Relaxed structures: InGa6As7

In InGa6As7, one Ga atom in 12 (site 2 of 3) was replaced by Be or Ge. All runs used one cell of 28 atoms, in which the atoms and the lattice relaxed.

InGa6As7 (started in Imm2), relaxed in r2SCAN+D3(BJ)-ATM:
{"group": "Cm", "cell": {"a": 6.988, "b": 28.263, "c": 4.034, "beta": 125.26}, "sites": [["As", "2a", 0.2833, 0, 0.7832], ["As", "4b", 0.2436, 0.4235, 0.7436], ["As", "4b", 0.2449, 0.144, 0.7449], ["As", "4b", 0.2456, 0.2845, 0.7456], ["Ga", "4b", 0.0014, 0.4256, 0.0015], ["Ga", "4b", 0.4983, 0.2142, 0.9983], ["Ga", "4b", 0.4992, 0.3543, 0.9992], ["In", "2a", 0.0006, 0, 0.0005]]}

Be substituting for Ga (site 2 of 3) in InGa6As7 (Imm2), 1 in 12, relaxed in r2SCAN:
28
Lattice="3.9993 -0.001 5.6814 4.0196 0.0009 -5.6957 -2.01 14.1287 2.8455" pbc="T T T"
Ga 2.038 5.988 -2.862
Ga 2.039 2.17 -2.842
As 4.016 2.318 -1.397
As 4.015 5.937 -1.379
As 4.013 10.028 -1.445
In 4.007 0.095 -0.045
Ga -0.003 4.114 0.047
Be 4.002 4.115 -0.018
Ga 4.006 7.99 -0.047
Ga 4.003 12.027 -0.015
As 2.116 4.069 1.308
As 5.904 4.068 1.299
As 2.006 8.013 1.41
As 6.013 8.004 1.4
As 2.004 11.998 1.401
As 2.012 0.024 1.628
As 6.011 0.032 1.618
Ga 1.963 2.167 2.846
Ga 1.964 5.99 2.827
Ga 1.994 10.011 2.824
Ga 6.008 9.994 2.817
As 4.006 2.183 4.219
As 4.005 6.066 4.235
As 4.005 10.055 4.236
In 3.998 0.023 5.672
Ga 3.997 8.05 5.664
Ga 4 12.042 5.675
As 1.995 11.967 7.078

Be substituting for Ga (site 2 of 3) in InGa6As7 (Imm2), 1 in 12, relaxed in PBEsol:
28
Lattice="3.9895 -0.0013 5.6666 4.0118 0.0009 -5.6823 -2.0065 14.0946 2.8384" pbc="T T T"
Ga 2.036 5.966 -2.855
Ga 2.038 2.169 -2.835
As 4.007 2.328 -1.389
As 4.006 5.908 -1.371
As 4.005 10.001 -1.44
In 3.998 0.103 -0.048
Be 3.993 4.106 -0.012
Ga 3.996 7.965 -0.049
Ga 3.993 11.999 -0.016
Ga -0.004 4.104 0.051
As 2.121 4.058 1.294
As 5.88 4.057 1.284
As 2.001 7.99 1.407
As 5.999 7.979 1.396
As 1.999 11.976 1.4
As 2.009 0.027 1.622
As 5.997 0.036 1.611
Ga 1.955 2.165 2.839
Ga 1.957 5.969 2.82
Ga 1.989 9.987 2.817
Ga 5.995 9.967 2.809
As 3.996 2.178 4.206
As 3.996 6.049 4.22
As 3.996 10.031 4.226
Ga 3.987 8.03 5.649
In 3.989 0.024 5.656
Ga 3.99 12.016 5.659
As 1.99 11.94 7.061

Be substituting for Ga (site 2 of 3) in InGa6As7 (Imm2), 1 in 12, relaxed in r2SCAN+D3(BJ)-ATM:
28
Lattice="3.9854 -0.0011 5.6609 4.001 0.0009 -5.672 -2.0007 14.0762 2.8336" pbc="T T T"
Ga 2.031 2.164 -2.83
Ga 2.03 5.964 -2.85
As 3.998 2.314 -1.39
As 3.997 5.913 -1.371
As 3.996 9.989 -1.437
In 3.991 0.097 -0.046
Ga -0.003 4.1 0.048
Be 3.988 4.101 -0.016
Ga 3.99 7.959 -0.045
Ga 3.987 11.982 -0.013
As 2.109 4.054 1.301
As 5.878 4.053 1.294
As 1.998 7.982 1.405
As 5.988 7.973 1.397
As 1.996 11.953 1.397
As 2.004 0.024 1.624
As 5.986 0.033 1.615
Ga 1.957 2.16 2.835
Ga 1.958 5.967 2.817
Ga 1.988 9.972 2.815
Ga 5.986 9.955 2.809
As 3.99 2.176 4.204
As 3.99 6.044 4.219
As 3.99 10.018 4.222
In 3.985 0.023 5.649
Ga 3.984 8.021 5.644
Ga 3.987 11.998 5.654
As 1.989 11.921 7.051

Ge substituting for Ga (site 2 of 3) in InGa6As7 (Imm2), 1 in 12, relaxed in r2SCAN:
28
Lattice="4.07 -0.0044 5.7382 4.0819 0.0045 -5.7466 -2.0407 14.2339 2.8623" pbc="T T T"
Ga 2.043 10.099 -2.882
As 4.081 2.161 -1.478
As 4.08 6.157 -1.483
As 4.079 10.131 -1.474
Ge 4.073 4.149 0.012
Ga 4.074 8.15 -0.002
Ga 0.004 12.111 0.008
Ga 4.072 12.11 0.003
As 1.974 4.098 1.41
As 6.174 4.097 1.402
As 2.031 8.107 1.403
As 6.121 8.107 1.396
As 2.039 12.062 1.396
Ga 2.039 6.112 2.842
Ga 6.105 6.111 2.839
Ga 2.037 2.104 2.87
Ga 6.106 2.104 2.867
Ga 2.032 10.096 2.863
In 2.031 14.221 2.896
In 6.109 14.226 2.853
As 4.072 2.166 4.251
As 4.072 6.14 4.259
As 4.074 10.132 4.263
As -0.018 14.224 4.491
As 4.085 14.223 4.486
Ga 4.069 4.143 5.686
Ga 4.071 8.141 5.717
As 2.033 12.052 7.125

Ge substituting for Ga (site 2 of 3) in InGa6As7 (Imm2), 1 in 12, relaxed in PBEsol:
28
Lattice="4.063 -0.0032 5.728 4.0739 0.0033 -5.7357 -2.0368 14.2069 2.8598" pbc="T T T"
Ga 2.039 10.079 -2.871
As 4.073 2.157 -1.483
As 4.072 6.144 -1.48
As 4.071 10.108 -1.467
Ge 4.065 4.14 0.007
Ga 4.066 8.132 0.006
Ga 0.004 12.088 0.013
Ga 4.064 12.084 0.008
As 1.978 4.091 1.405
As 6.156 4.09 1.398
As 2.025 8.093 1.405
As 6.111 8.091 1.398
As 2.035 12.044 1.398
Ga 2.039 6.1 2.841
Ga 6.091 6.099 2.837
Ga 2.04 2.099 2.862
Ga 6.091 2.099 2.859
Ga 2.028 10.079 2.863
In 2.027 14.198 2.892
In 6.098 14.196 2.851
As 4.066 2.158 4.246
As 4.066 6.135 4.256
As 4.067 10.115 4.258
As -0.018 14.194 4.483
As 4.078 14.195 4.477
Ga 4.062 4.138 5.673
Ga 4.064 8.13 5.713
As 2.03 12.03 7.115

Ge substituting for Ga (site 2 of 3) in InGa6As7 (Imm2), 1 in 12, relaxed in r2SCAN+D3(BJ)-ATM:
28
Lattice="4.055 -0.0044 5.7146 4.0661 0.0046 -5.7225 -2.0327 14.1797 2.8502" pbc="T T T"
Ga 2.03 2.101 -2.859
Ga 2.036 10.059 -2.87
As 4.065 2.155 -1.47
As 4.065 6.134 -1.476
As 4.063 10.092 -1.468
Ge 4.058 4.135 0.017
Ga 4.059 8.119 -0.001
Ga 0.005 12.065 0.008
Ga 4.056 12.063 0.003
As 1.963 4.082 1.404
As 6.154 4.081 1.396
As 2.023 8.076 1.397
As 6.099 8.075 1.39
As 2.032 12.016 1.391
Ga 2.03 6.088 2.831
Ga 6.084 6.087 2.828
In 6.086 14.172 2.839
Ga 2.028 2.097 2.858
Ga 2.025 10.057 2.852
In 2.024 14.168 2.883
As 4.057 2.159 4.231
As 4.057 6.118 4.24
As 4.06 10.093 4.245
As -0.019 14.17 4.473
As 4.071 14.169 4.468
Ga 4.054 4.128 5.66
Ga 4.056 8.11 5.694
As 2.026 12.004 7.095
